Relaxed structures: In2Al2As3Sb

In In2Al2As3Sb, every Sb atom was replaced by P or Bi. Each began in the structure of In2Al2As3Sb, and the atoms and the lattice relaxed within its symmetry.

In2Al2As3P (R3m), relaxed in PBEsol (VASP):
{"group": "R3m", "cell": {"a": 4.124, "c": 40.366}, "sites": [["Al", "3a", 0, 0, 0.0634], ["Al", "3a", 0, 0, 0.5609], ["As", "3a", 0, 0, 0.0028], ["As", "3a", 0, 0, 0.2463], ["As", "3a", 0, 0, 0.7488], ["In", "3a", 0, 0, 0.3114], ["In", "3a", 0, 0, 0.8141], ["P", "3a", 0, 0, 0.5024]]}
